Cubic Rb3NaLi4S4 from first principles

Rb3NaLi4S4 was built from NaLiS (F-43m; itself made from Li2S by substitution) by replacing 75% of the Na by Ag in an ordered pattern, then replacing Ag by Rb.

Method
The geometry is from PBE (VASP, 520 eV cutoff) under symmetry constraints. Single-point runs followed with the hybrid HSE06 (VASP) and r2SCAN (VASP). Values from the machine-learned potential PET-OMAD-S+D3(BJ) follow a separate relaxation.

Computing times, on virtual CPUs of a shared server
Method | k-points | One run
PBE (VASP) | 4×4×4 | 2.6 min on 1 CPU
r2SCAN (VASP) | 4×4×4 | 3.5 min on 1 CPU
HSE06 (VASP) | 2×2×2 | 4.3 min on 1 CPU
PET-OMAD-S+D3(BJ) | n/a | under 1 s on 1 CPU
One run is the wall time to compute the 12-atom cell from scratch, at fixed geometry with those k-points, plus any analysis of its bands, orbitals and charges, which differs between methods.

A machine-learned potential finds that this structure, once disturbed, distorts and gains at least 226 meV per atom. The formation energy's elemental references include the S8 molecule.

Structure
The crystal is cubic (P-43m). Its primitive cell in fractional coordinates:
a, b, c = 6.893, 6.893, 6.893 Å; α, β, γ = 90°, 90°, 90°
Li 0.25 0.25 0.25
Li 0.25 0.75 0.75
Li 0.75 0.25 0.75
Li 0.75 0.75 0.25
Rb 0.75 0.75 0.75
Rb 0.75 0.25 0.25
Rb 0.25 0.75 0.25
Na 0.25 0.25 0.75
S 0.0187 0.0187 0.9813
S 0.0187 0.4813 0.5187
S 0.4813 0.0187 0.5187
S 0.4813 0.4813 0.9813

Properties
Property | Method and value
Band gap (eV) | PBE gives 2.28, HSE06 gives 3.21, r2SCAN gives 2.71
Formation energy (eV/atom) | PBE gives −0.889, PET-OMAD-S+D3(BJ) gives −1.013
Volume per atom (Å³) | PBE gives 27.29, PET-OMAD-S+D3(BJ) gives 24.82
Harmonic-mean electron mass (m_e) | PBE gives 0.353

In PBE the gap is direct; the valence edge is mainly S p; the conduction edge is mainly S s and Li s.

Stability
At 0 K, PET-OMAD-S+D3(BJ) finds it unstable, with imaginary vibration at the zone centre (down to 124i cm⁻¹).